Relaxed structures from a DFT study of N on Te's site in MoTe2 (P63/mmc)

They can include metastable forms and reference structures, such as a clean host or a free molecule. Learned potentials proposed many of the starting structures, and made any amorphous part.

A periodic cell (Mo18NTe35, charge -1), relaxed in r2SCAN+rVV10:
54
Lattice="10.6266 0 0 5.3133 9.2029 0 0 0 14.1809" pbc="T T T"
Te 1.788 1.017 1.737
Te 5.317 1.023 1.744
Te 8.844 1.014 1.738
Te 3.549 4.09 1.745
Te 7.086 4.09 1.746
Te 10.631 4.102 1.735
Te 5.316 7.154 1.745
Te 8.857 7.156 1.744
Te 12.404 7.156 1.744
Mo 3.542 2.04 3.542
Mo 7.081 2.041 3.542
Mo 10.626 2.039 3.512
Mo 5.312 5.107 3.546
Mo 8.854 5.106 3.539
Mo 12.398 5.106 3.54
Mo 7.082 8.175 3.54
Mo 10.626 8.172 3.537
Mo 14.167 8.173 3.543
Te 1.764 1.027 5.327
Te 5.318 1.02 5.335
Te 8.871 1.028 5.325
Te 3.542 4.088 5.342
Te 7.093 4.088 5.341
Te 10.631 4.077 5.325
Te 5.318 7.161 5.341
Te 8.857 7.155 5.335
Te 12.401 7.154 5.336
Te 3.467 2.017 8.83
Te 7.161 2.03 8.82
Te 8.921 5.045 8.823
Te 5.312 5.11 8.78
Te 12.334 5.054 8.83
Te 10.634 8.183 8.75
Te 14.197 8.25 8.82
Te 7.059 8.262 8.822
N 10.607 2.032 9.765
Mo 5.333 0.969 10.584
Mo 9.044 1.127 10.642
Mo 1.545 1.155 10.627
Mo 10.63 3.815 10.63
Mo 3.553 4.096 10.58
Mo 7.086 4.099 10.582
Mo 5.321 7.151 10.585
Mo 8.908 7.188 10.581
Mo 12.364 7.202 10.582
Te 3.518 2.02 12.342
Te 8.896 5.096 12.348
Te 12.362 5.098 12.341
Te 7.094 8.216 12.349
Te 7.095 2.031 12.358
Te 5.313 5.107 12.386
Te 10.633 8.182 12.404
Te 14.164 8.192 12.361
Te 10.61 2.028 12.716

A periodic cell (Mo18NTe35, atomic moments summing to 0.9 μB), relaxed in r2SCAN+rVV10:
54
Lattice="10.6266 0 0 5.3133 9.2029 0 0 0 14.1809" pbc="T T T"
Te 1.788 1.016 1.743
Te 8.844 1.013 1.744
Te 10.631 4.102 1.744
Te 5.317 1.022 1.751
Te 3.548 4.09 1.75
Te 7.085 4.091 1.751
Te 5.316 7.154 1.751
Te 8.859 7.156 1.75
Te 12.403 7.155 1.75
Mo 3.541 2.041 3.546
Mo 7.082 2.041 3.546
Mo 10.624 2.038 3.518
Mo 8.853 5.106 3.545
Mo 12.397 5.106 3.545
Mo 7.082 8.174 3.545
Mo 10.626 8.173 3.546
Mo 14.167 8.172 3.546
Mo 5.312 5.107 3.553
Te 1.766 1.028 5.327
Te 5.318 1.023 5.339
Te 8.868 1.027 5.328
Te 3.541 4.087 5.344
Te 7.093 4.087 5.343
Te 10.631 4.078 5.329
Te 5.317 7.163 5.343
Te 8.858 7.156 5.338
Te 12.403 7.155 5.339
Te 10.627 8.178 8.749
Te 3.462 2.026 8.827
Te 7.162 2.036 8.821
Te 8.91 5.044 8.816
Te 12.341 5.049 8.825
Te 5.31 5.107 8.762
Te 14.203 8.247 8.821
Te 7.052 8.256 8.816
N 10.616 2.034 9.793
Mo 5.326 0.991 10.568
Mo 1.562 1.145 10.627
Mo 9.045 1.128 10.629
Mo 10.63 3.836 10.625
Mo 3.559 4.1 10.574
Mo 7.076 4.105 10.575
Mo 5.322 7.138 10.576
Mo 8.896 7.182 10.572
Mo 12.377 7.186 10.57
Te 3.521 2.03 12.342
Te 7.095 2.038 12.349
Te 8.884 5.097 12.345
Te 12.373 5.096 12.341
Te 7.087 8.201 12.347
Te 5.312 5.107 12.392
Te 10.63 8.179 12.383
Te 14.17 8.185 12.352
Te 10.616 2.031 12.713

A periodic cell (Mo38NTe75, atomic moments summing to 0.8 μB), relaxed in r2SCAN+rVV10:
114
Lattice="-12.3977 -9.2029 0 -14.1688 6.1353 0 -7.0844 0 -14.1809" pbc="T T T"
Te -17.707 -8.181 -12.449
Te -26.565 -5.104 -12.424
Te -23.026 -5.113 -12.437
Te -19.483 -5.108 -12.449
Te -15.94 -5.112 -12.442
Te -28.339 -2.047 -12.438
Te -24.795 -2.047 -12.437
Te -21.255 -2.042 -12.438
Te -17.71 -2.043 -12.439
Te -14.169 -2.043 -12.436
Te -10.629 -2.044 -12.436
Te -26.567 1.023 -12.437
Te -23.025 1.025 -12.439
Te -19.481 1.027 -12.436
Te -15.949 1.018 -12.424
Te -12.388 1.019 -12.424
Te -8.862 1.022 -12.446
Te -21.253 4.092 -12.439
Te -17.708 4.091 -12.437
Mo -19.482 -7.159 -10.661
Mo -15.943 -7.158 -10.645
Mo -28.341 -4.087 -10.635
Mo -24.789 -4.089 -10.633
Mo -21.252 -4.092 -10.644
Mo -17.714 -4.093 -10.646
Mo -14.172 -4.091 -10.64
Mo -26.568 -1.024 -10.641
Mo -23.025 -1.021 -10.641
Mo -19.482 -1.021 -10.642
Mo -15.941 -1.028 -10.634
Mo -12.398 -1.027 -10.633
Mo -8.855 -1.018 -10.642
Mo -24.794 2.046 -10.641
Mo -21.254 2.048 -10.64
Mo -17.714 2.049 -10.633
Mo -14.167 2.044 -10.639
Mo -10.618 2.047 -10.634
Mo -19.481 5.117 -10.644
Te -17.721 -8.173 -8.852
Te -19.482 -5.124 -8.854
Te -23.016 -5.111 -8.838
Te -15.946 -5.116 -8.846
Te -12.397 -5.113 -8.846
Te -17.717 -2.052 -8.845
Te -28.343 -2.04 -8.844
Te -24.796 -2.041 -8.842
Te -21.253 -2.047 -8.847
Te -14.172 -2.049 -8.839
Te -10.621 -2.044 -8.843
Te -23.024 1.023 -8.844
Te -19.485 1.024 -8.843
Te -15.939 1.022 -8.84
Te -12.393 1.024 -8.84
Te -8.84 1.029 -8.845
Te -21.252 4.097 -8.845
Te -17.715 4.097 -8.839
Te -14.168 4.09 -8.841
Te -12.439 -7.17 -5.378
Te -24.802 -4.115 -5.382
Te -14.208 -4.113 -5.382
Te -10.644 -4.089 -5.373
Te -23.042 -1.052 -5.375
Te -15.971 -1.052 -5.378
Te -19.509 -1.042 -5.382
Te -12.411 -1.032 -5.388
Te -17.744 2.049 -5.382
Te -14.174 2.031 -5.377
Te -21.277 2.053 -5.383
Te -15.965 5.105 -5.378
Te -16.067 -7.183 -5.336
Te -21.215 -4.19 -5.336
Te -17.799 -4.188 -5.337
Te -8.833 -0.932 -5.337
Te -5.378 -0.939 -5.336
Te -10.54 2.02 -5.338
N -7.104 2.033 -4.349
Mo -14.205 -8.2 -3.577
Mo -23.043 -5.128 -3.568
Mo -15.97 -5.127 -3.57
Mo -12.428 -5.123 -3.587
Mo -8.868 -5.123 -3.587
Mo -24.826 -2.069 -3.586
Mo -21.262 -2.069 -3.58
Mo -17.751 -2.067 -3.582
Mo -14.182 -2.062 -3.589
Mo -7.108 -2.051 -3.569
Mo -10.649 -2.036 -3.582
Mo -19.513 1.015 -3.587
Mo -15.967 1.012 -3.592
Mo -12.402 0.996 -3.583
Mo -17.731 4.091 -3.579
Mo -14.181 4.081 -3.584
Mo -19.504 -5.365 -3.51
Mo -8.672 1.13 -3.508
Mo -5.541 1.128 -3.51
Te -15.986 -7.18 -1.785
Te -12.427 -7.169 -1.789
Te -24.817 -4.104 -1.775
Te -21.255 -4.12 -1.784
Te -17.756 -4.118 -1.785
Te -14.193 -4.102 -1.781
Te -10.645 -4.098 -1.798
Te -7.106 -4.1 -1.777
Te -23.048 -1.041 -1.796
Te -19.506 -1.034 -1.787
Te -15.963 -1.042 -1.8
Te -12.419 -1.037 -1.784
Te -8.877 -1.007 -1.784
Te -5.337 -1.01 -1.785
Te -17.737 2.035 -1.794
Te -14.183 2.027 -1.798
Te -10.626 2.02 -1.783
Te -15.961 5.098 -1.784
Te -7.105 2.031 -1.425

A periodic cell (Mo38NTe75, charge -1), relaxed in r2SCAN+rVV10:
114
Lattice="-12.3977 -9.2029 0 -14.1688 6.1353 0 -7.0844 0 -14.1809" pbc="T T T"
Te -17.706 -8.182 -12.447
Te -26.565 -5.104 -12.421
Te -23.027 -5.113 -12.435
Te -19.483 -5.107 -12.448
Te -15.94 -5.113 -12.439
Te -28.339 -2.047 -12.434
Te -24.796 -2.047 -12.433
Te -21.255 -2.043 -12.436
Te -17.71 -2.044 -12.435
Te -14.169 -2.044 -12.433
Te -10.629 -2.044 -12.435
Te -26.568 1.023 -12.435
Te -23.026 1.024 -12.437
Te -19.48 1.027 -12.434
Te -15.948 1.018 -12.422
Te -12.389 1.019 -12.422
Te -8.863 1.022 -12.444
Te -21.252 4.092 -12.438
Te -17.708 4.091 -12.434
Mo -19.481 -7.158 -10.661
Mo -15.942 -7.157 -10.64
Mo -28.34 -4.087 -10.63
Mo -24.789 -4.089 -10.629
Mo -21.251 -4.092 -10.641
Mo -17.714 -4.093 -10.642
Mo -14.171 -4.092 -10.637
Mo -26.568 -1.023 -10.637
Mo -23.025 -1.021 -10.638
Mo -19.483 -1.02 -10.64
Mo -15.941 -1.028 -10.631
Mo -12.398 -1.028 -10.631
Mo -8.854 -1.019 -10.641
Mo -24.794 2.045 -10.638
Mo -21.253 2.047 -10.639
Mo -17.714 2.049 -10.63
Mo -14.167 2.044 -10.635
Mo -10.619 2.047 -10.632
Mo -19.482 5.117 -10.641
Te -17.722 -8.172 -8.848
Te -23.016 -5.112 -8.835
Te -19.482 -5.126 -8.849
Te -15.946 -5.114 -8.84
Te -12.397 -5.112 -8.842
Te -17.717 -2.051 -8.841
Te -28.343 -2.04 -8.838
Te -24.796 -2.041 -8.836
Te -21.253 -2.047 -8.844
Te -14.171 -2.05 -8.836
Te -10.622 -2.044 -8.84
Te -23.023 1.024 -8.841
Te -19.486 1.024 -8.839
Te -15.94 1.022 -8.837
Te -12.393 1.023 -8.838
Te -8.84 1.029 -8.845
Te -21.252 4.096 -8.842
Te -17.716 4.096 -8.836
Te -14.168 4.09 -8.836
Te -12.42 -7.159 -5.367
Te -24.772 -4.105 -5.369
Te -14.199 -4.108 -5.371
Te -10.623 -4.075 -5.367
Te -23.018 -1.04 -5.367
Te -19.489 -1.025 -5.376
Te -15.957 -1.042 -5.372
Te -12.399 -1.025 -5.373
Te -14.148 2.041 -5.37
Te -21.256 2.072 -5.37
Te -17.72 2.064 -5.371
Te -15.941 5.117 -5.372
Te -16.055 -7.18 -5.333
Te -21.187 -4.18 -5.334
Te -17.792 -4.18 -5.332
Te -8.82 -0.916 -5.335
Te -5.355 -0.917 -5.334
Te -10.52 2.025 -5.334
N -7.09 2.043 -4.38
Mo -14.18 -8.198 -3.568
Mo -23.014 -5.125 -3.56
Mo -15.959 -5.124 -3.563
Mo -12.41 -5.108 -3.579
Mo -8.851 -5.112 -3.579
Mo -24.801 -2.054 -3.577
Mo -14.178 -2.059 -3.579
Mo -21.237 -2.046 -3.57
Mo -17.738 -2.042 -3.572
Mo -10.638 -2.028 -3.57
Mo -7.09 -2.027 -3.563
Mo -19.491 1.03 -3.578
Mo -15.94 1.02 -3.584
Mo -12.389 1.002 -3.571
Mo -17.699 4.107 -3.571
Mo -14.159 4.09 -3.577
Mo -19.491 -5.375 -3.507
Mo -8.651 1.142 -3.497
Mo -5.54 1.147 -3.505
Te -15.977 -7.179 -1.781
Te -12.408 -7.157 -1.784
Te -24.787 -4.096 -1.773
Te -21.223 -4.11 -1.78
Te -17.752 -4.111 -1.784
Te -14.185 -4.099 -1.774
Te -10.625 -4.087 -1.789
Te -7.086 -4.079 -1.775
Te -23.024 -1.028 -1.787
Te -19.488 -1.017 -1.775
Te -15.951 -1.03 -1.788
Te -12.407 -1.03 -1.777
Te -8.86 -0.991 -1.776
Te -5.314 -0.988 -1.782
Te -14.162 2.039 -1.787
Te -10.604 2.026 -1.773
Te -17.711 2.051 -1.789
Te -15.935 5.109 -1.775
Te -7.091 2.038 -1.419

A periodic cell (Mo18NTe35, net moment 1 μB), relaxed in HSE06:
54
Lattice="10.6266 0 0 5.3133 9.2029 0 0 0 14.1809" pbc="T T T"
Te 1.785 1.015 1.77
Te 5.316 1.022 1.774
Te 8.845 1.014 1.77
Te 3.547 4.09 1.774
Te 7.085 4.09 1.774
Te 10.63 4.1 1.769
Te 5.316 7.154 1.774
Te 8.858 7.156 1.773
Te 12.402 7.155 1.773
Mo 3.541 2.041 3.546
Mo 7.082 2.041 3.546
Mo 10.625 2.039 3.522
Mo 5.312 5.107 3.549
Mo 8.854 5.107 3.545
Mo 12.397 5.106 3.545
Mo 7.083 8.174 3.545
Mo 10.626 8.174 3.544
Mo 14.168 8.174 3.546
Te 1.764 1.026 5.308
Te 5.317 1.022 5.315
Te 8.868 1.027 5.308
Te 3.541 4.087 5.319
Te 7.091 4.087 5.319
Te 10.63 4.076 5.308
Te 5.316 7.16 5.319
Te 8.858 7.156 5.315
Te 12.401 7.155 5.315
Te 3.457 2.026 8.843
Te 7.165 2.035 8.839
Te 8.912 5.043 8.838
Te 12.339 5.045 8.842
Te 5.313 5.109 8.787
Te 10.624 8.175 8.773
Te 7.052 8.258 8.838
Te 14.204 8.25 8.838
N 10.62 2.037 9.808
Mo 5.323 0.994 10.57
Mo 1.557 1.148 10.631
Mo 9.057 1.136 10.63
Mo 10.63 3.832 10.63
Mo 3.556 4.098 10.573
Mo 7.077 4.103 10.575
Mo 5.32 7.141 10.576
Mo 8.897 7.182 10.573
Mo 12.376 7.181 10.572
Te 3.52 2.032 12.322
Te 7.099 2.038 12.327
Te 8.884 5.097 12.322
Te 12.374 5.094 12.321
Te 7.088 8.203 12.324
Te 14.171 8.19 12.329
Te 5.313 5.108 12.367
Te 10.626 8.176 12.359
Te 10.619 2.034 12.691

A periodic cell (Mo18NTe35, charge -1), relaxed in HSE06:
54
Lattice="10.6266 0 0 5.3133 9.2029 0 0 0 14.1809" pbc="T T T"
Te 1.786 1.016 1.762
Te 5.316 1.023 1.767
Te 8.845 1.014 1.763
Te 3.547 4.089 1.766
Te 7.085 4.09 1.767
Te 10.63 4.1 1.761
Te 5.315 7.154 1.767
Te 8.856 7.155 1.766
Te 12.403 7.155 1.767
Mo 3.542 2.041 3.541
Mo 7.082 2.041 3.541
Mo 10.627 2.04 3.516
Mo 5.312 5.108 3.543
Mo 8.854 5.106 3.539
Mo 12.398 5.106 3.54
Mo 7.083 8.176 3.539
Mo 10.626 8.173 3.537
Mo 14.168 8.174 3.541
Te 1.764 1.026 5.305
Te 5.317 1.02 5.311
Te 8.87 1.027 5.305
Te 3.542 4.087 5.317
Te 7.091 4.088 5.315
Te 10.63 4.076 5.304
Te 5.317 7.16 5.315
Te 8.857 7.154 5.311
Te 12.4 7.154 5.311
Te 7.166 2.031 8.844
Te 8.924 5.045 8.846
Te 5.313 5.11 8.803
Te 10.635 8.184 8.774
Te 7.059 8.266 8.845
Te 14.201 8.254 8.844
Te 3.462 2.017 8.853
Te 12.332 5.052 8.854
N 10.609 2.03 9.777
Mo 5.332 0.964 10.586
Mo 9.049 1.131 10.646
Mo 1.537 1.156 10.633
Mo 10.627 3.805 10.631
Mo 3.554 4.096 10.579
Mo 7.083 4.099 10.583
Mo 5.321 7.148 10.585
Mo 8.914 7.193 10.582
Mo 12.359 7.204 10.584
Te 3.516 2.021 12.318
Te 7.098 2.033 12.336
Te 8.899 5.096 12.323
Te 12.362 5.096 12.316
Te 7.094 8.217 12.325
Te 14.167 8.193 12.338
Te 5.313 5.108 12.365
Te 10.633 8.182 12.381
Te 10.611 2.028 12.694

A periodic cell (Mo18NTe35, net moment 1 μB), relaxed in DD-RSH-CAM:
54
Lattice="10.6266 0 0 5.3133 9.2029 0 0 0 14.1809" pbc="T T T"
Te 1.786 1.015 1.765
Te 5.316 1.022 1.77
Te 8.845 1.014 1.766
Te 3.547 4.09 1.77
Te 7.085 4.09 1.77
Te 10.63 4.101 1.765
Te 5.316 7.154 1.77
Te 8.859 7.156 1.769
Te 12.402 7.155 1.769
Mo 3.541 2.041 3.546
Mo 7.082 2.041 3.546
Mo 10.625 2.039 3.521
Mo 8.854 5.107 3.545
Mo 12.397 5.106 3.545
Mo 7.083 8.174 3.545
Mo 10.626 8.174 3.544
Mo 14.168 8.174 3.546
Mo 5.312 5.107 3.55
Te 1.764 1.027 5.312
Te 5.317 1.022 5.319
Te 8.869 1.027 5.312
Te 3.541 4.087 5.324
Te 7.091 4.087 5.323
Te 10.63 4.076 5.312
Te 5.317 7.161 5.323
Te 8.858 7.156 5.319
Te 12.401 7.155 5.319
Te 3.457 2.026 8.839
Te 7.165 2.035 8.834
Te 8.912 5.043 8.833
Te 12.339 5.045 8.837
Te 5.313 5.109 8.782
Te 10.623 8.174 8.768
Te 14.204 8.25 8.834
Te 7.052 8.258 8.833
N 10.62 2.037 9.811
Mo 5.323 0.993 10.57
Mo 1.557 1.148 10.63
Mo 9.057 1.135 10.628
Mo 10.63 3.831 10.63
Mo 3.556 4.098 10.572
Mo 7.078 4.103 10.575
Mo 5.321 7.141 10.576
Mo 8.896 7.181 10.573
Mo 12.377 7.181 10.571
Te 3.52 2.033 12.326
Te 7.099 2.038 12.331
Te 8.884 5.097 12.326
Te 12.374 5.094 12.325
Te 7.087 8.203 12.328
Te 14.171 8.19 12.333
Te 5.313 5.108 12.371
Te 10.625 8.175 12.364
Te 10.619 2.033 12.699

A periodic cell (Mo18NTe35, charge -1), relaxed in DD-RSH-CAM:
54
Lattice="10.6266 0 0 5.3133 9.2029 0 0 0 14.1809" pbc="T T T"
Te 1.787 1.017 1.758
Te 5.316 1.023 1.763
Te 8.845 1.014 1.759
Te 3.547 4.09 1.763
Te 7.085 4.09 1.763
Te 10.631 4.101 1.756
Te 5.316 7.154 1.763
Te 8.856 7.155 1.762
Te 12.403 7.155 1.763
Mo 3.542 2.041 3.542
Mo 7.082 2.041 3.542
Mo 10.627 2.04 3.514
Mo 5.312 5.108 3.543
Mo 8.854 5.106 3.539
Mo 12.398 5.106 3.54
Mo 7.083 8.176 3.539
Mo 10.626 8.173 3.536
Mo 14.168 8.174 3.542
Te 1.764 1.027 5.309
Te 5.317 1.02 5.314
Te 8.87 1.028 5.309
Te 3.542 4.088 5.321
Te 7.091 4.088 5.32
Te 10.63 4.076 5.308
Te 5.317 7.16 5.319
Te 8.857 7.154 5.315
Te 12.4 7.154 5.315
Te 3.462 2.017 8.848
Te 7.165 2.03 8.839
Te 8.924 5.044 8.842
Te 5.313 5.11 8.799
Te 12.331 5.051 8.849
Te 10.635 8.184 8.771
Te 7.059 8.266 8.842
Te 14.2 8.254 8.84
N 10.609 2.031 9.778
Mo 5.332 0.966 10.586
Mo 9.05 1.132 10.645
Mo 1.537 1.157 10.632
Mo 10.627 3.805 10.631
Mo 3.554 4.096 10.578
Mo 7.083 4.099 10.582
Mo 5.321 7.149 10.585
Mo 8.913 7.192 10.582
Mo 12.36 7.202 10.584
Te 3.515 2.021 12.322
Te 7.098 2.032 12.339
Te 8.899 5.095 12.326
Te 12.362 5.095 12.32
Te 7.093 8.218 12.328
Te 14.167 8.193 12.341
Te 5.313 5.107 12.369
Te 10.633 8.182 12.384
Te 10.612 2.028 12.703
